Crystal record: TlIn3H4Te4 (P1)

TlIn3H4Te4 was derived from InHS (P-1) by replacing 25% of the In by Tl in an ordered pattern, then replacing S by Te.

The geometry is from r2SCAN+D3(BJ) (our DFT code, 500 eV cutoff). Values from the hybrid HSE06+D3(BJ) (our DFT code) and rVV10 (our DFT code) follow a separate relaxation.

Computing times, on virtual CPUs of a shared AMD EPYC server
Method | k-points | One run
r2SCAN+D3(BJ) (our DFT code) | 7×4×3 | 3.3 min on 1 CPU
r2SCAN+D3(BJ) (VASP) | 7×4×3 | not given
rVV10 (our DFT code) | 7×4×3 | 2 min on 1 CPU
TASK (GPAW) | 7×4×3 | not given
HISS (our DFT code) | 4×2×2 | 1.9 min on 1 CPU
HSE06+D3(BJ) (our DFT code) | 4×3×2 | 76 s on 2 CPUs
One run is the wall time to compute the 12-atom cell from scratch, at fixed geometry with those k-points, plus any analysis of its bands, orbitals and charges, which differs between methods. Semilocal runs correct the energies, forces and stresses of HSE06+D3(BJ) (our DFT code) for a coarse k-mesh, and a single run's time leaves them out.

Spin-orbit coupling is left out of the properties listed below, though the crystal holds Te and Tl. HSE06+D3(BJ) (our DFT code): In tests on layered crystals, this functional made a layer's own lattice about 1% too small, and put the layers about 3% too close. The HSE06+D3(BJ) k-mesh is coarse, which can put its gap about 0.05 eV off.

The crystal is triclinic, P1 (No. 1), with a = 4.352 Å, b = 7.541 Å, c = 11.458 Å, α = 108.7°, β = 100.4°, γ = 90.0°. Its sites are H (0.425, 0.488, 0.0058), (0.933, 0.980, 0.0102), (0.576, 0.524, 0.9977), (0.069, 0.011, 0.9890); Te (0.125, 0.449, 0.2407), (0.626, 0.963, 0.2421), (0.874, 0.545, 0.7590), (0.376, 0.044, 0.7620); Tl (0.808, 0.813, 0.6190); In (0.317, 0.315, 0.6395), (0.191, 0.187, 0.3783), (0.680, 0.682, 0.3567).

At 0 K, r2SCAN+D3(BJ) finds it unstable, with imaginary vibration at the zone centre (down to 91i cm⁻¹), though rVV10 finds no imaginary vibration at the zone centre.

Band gap (eV): r2SCAN+D3(BJ) gives 1.13, HSE06+D3(BJ) gives 1.41, rVV10 gives 0.60
Formation energy (eV/atom): r2SCAN+D3(BJ) gives −0.229, HSE06+D3(BJ) gives −0.164, rVV10 gives −0.130
Volume per atom (Å³): r2SCAN+D3(BJ) gives 29.13, HSE06+D3(BJ) gives 26.38, rVV10 gives 29.12
Bulk modulus (GPa): rVV10 gives 12

In r2SCAN+D3(BJ) the gap is indirect; the valence edge is mainly Te p; the conduction edge is mainly Te p and In s. mBJ in the program VASP has no result, as it failed a test of convergence.